Relaxed structures: AgCuS6

Sheets with different numbers of (100) layers were taken from layered AgCuS6, stacked as in the bulk. Indices refer to the conventional cell of the ordered crystal (C2/m). Each sheet stands free in vacuum, and its atoms and in-plane lattice relaxed.

AgCuS6 (C2/m), relaxed in r2SCAN+D3(BJ):
{"group": "C2/m", "cell": {"a": 14.123, "b": 3.58, "c": 6.662, "beta": 96.96}, "sites": [["Ag", "2a", 0, 0, 0], ["Cu", "2c", 0, 0, 0.5], ["S", "4i", 0.0961, 0.5, 0.4622], ["S", "4i", 0.1262, 0.5, 0.9795], ["S", "4i", 0.1953, 0.5, 0.2617]]}

AgCuS6 (C2/m), relaxed in rVV10:
{"group": "C2/m", "cell": {"a": 14.338, "b": 3.633, "c": 6.689, "beta": 95.11}, "sites": [["Ag", "2a", 0, 0, 0], ["Cu", "2c", 0, 0, 0.5], ["S", "4i", 0.0992, 0.5, 0.4738], ["S", "4i", 0.1281, 0.5, 0.983], ["S", "4i", 0.1977, 0.5, 0.2623]]}

AgCuS6 (C2/m), relaxed in r2SCAN+D4:
{"group": "C2/m", "cell": {"a": 14.185, "b": 3.586, "c": 6.698, "beta": 96.88}, "sites": [["Ag", "2a", 0, 0, 0], ["Cu", "2c", 0, 0, 0.5], ["S", "4i", 0.0956, 0.5, 0.4615], ["S", "4i", 0.1256, 0.5, 0.9809], ["S", "4i", 0.1943, 0.5, 0.2615]]}

A sheet of AgCuS6 (C2/m), 1 layer, unstable to distortion according to a learned potential, relaxed in r2SCAN+D3(BJ):
8
Lattice="6.7181 0 0 0 3.577 0 0 0 18.646" pbc="T T F"
S 5.281 1.789 6.587
S 0.333 1.789 7.537
S 3.774 1.789 7.967
Ag 0 0 9.323
Cu 3.359 0 9.323
S 2.944 1.789 10.679
S 6.385 1.789 11.109
S 1.437 1.789 12.059

A sheet of AgCuS6 (C2/m), 1 layer, unstable to distortion according to a learned potential, relaxed in rVV10:
8
Lattice="6.703 0 0 0 3.6233 0 0 0 18.646" pbc="T T F"
S 5.185 1.812 6.502
S 0.269 1.812 7.472
S 3.651 1.812 7.899
Ag 0 0 9.323
Cu 3.352 0 9.323
S 3.052 1.812 10.747
S 6.434 1.812 11.174
S 1.518 1.812 12.144

A sheet of AgCuS6 (C2/m), 1 layer, unstable to distortion according to a learned potential, relaxed in r2SCAN+D4:
8
Lattice="6.7406 0 0 0 3.5827 0 0 0 18.646" pbc="T T F"
S 5.301 1.791 6.591
S 0.331 1.791 7.541
S 3.793 1.791 7.971
Ag 0 0 9.323
Cu 3.37 0 9.323
S 2.948 1.791 10.676
S 6.41 1.791 11.105
S 1.439 1.791 12.055

A sheet of AgCuS6 (C2/m), 2 layers, relaxed in r2SCAN+D3(BJ):
16
Lattice="6.0823 0.0016 0 0.0018 3.5573 0 0 0 25.7897" pbc="T T F"
S 4.628 1.78 6.202
S 2.704 1.78 6.843
S 5.828 1.78 7.822
Cu 2.456 0.001 8.347
Ag 5.321 0.002 9.543
S 2.455 1.779 9.821
S 5.621 1.78 11.326
S 1.525 1.779 11.661
S 3.979 0.002 14.129
S 5.965 0.001 14.464
S 3.049 0.001 15.969
Ag 0.183 1.778 16.247
Cu 3.048 1.779 17.442
S 5.759 0.002 17.967
S 2.802 3.558 18.947
S 0.876 0 19.588

A sheet of AgCuS6 (C2/m), 2 layers, relaxed in rVV10:
16
Lattice="6.2688 -0.0014 0 0.0001 3.6326 0 0 0 25.7897" pbc="T T F"
S 4.939 1.813 6.232
S 3.015 1.814 6.97
S 6.229 1.813 7.817
Cu 2.784 3.63 8.499
Ag 5.726 3.63 9.555
S 2.702 1.814 9.982
S 5.936 1.814 11.364
S 1.667 1.815 11.808
S 4.004 0 13.982
S 6.004 0 14.426
S 2.97 0.001 15.808
Ag 6.214 1.816 16.234
Cu 2.888 1.818 17.29
S 5.712 0 17.973
S 2.657 0.001 18.82
S 0.733 0.002 19.558

A sheet of AgCuS6 (C2/m), 2 layers, relaxed in r2SCAN+D4:
16
Lattice="6.1164 0.0019 0 0.002 3.5642 0 0 0 25.7897" pbc="T T F"
S 4.642 1.783 6.188
S 2.719 1.783 6.834
S 5.85 1.784 7.803
Cu 2.47 0.001 8.334
Ag 5.358 0.002 9.524
S 2.456 1.783 9.804
S 5.652 1.784 11.306
S 1.522 1.782 11.643
S 4.013 0.002 14.147
S 6 0.002 14.483
S 3.079 0.001 15.985
Ag 0.176 1.782 16.266
Cu 3.065 1.783 17.455
S 5.801 0.002 17.986
S 2.816 0.001 18.956
S 0.893 0.001 19.601
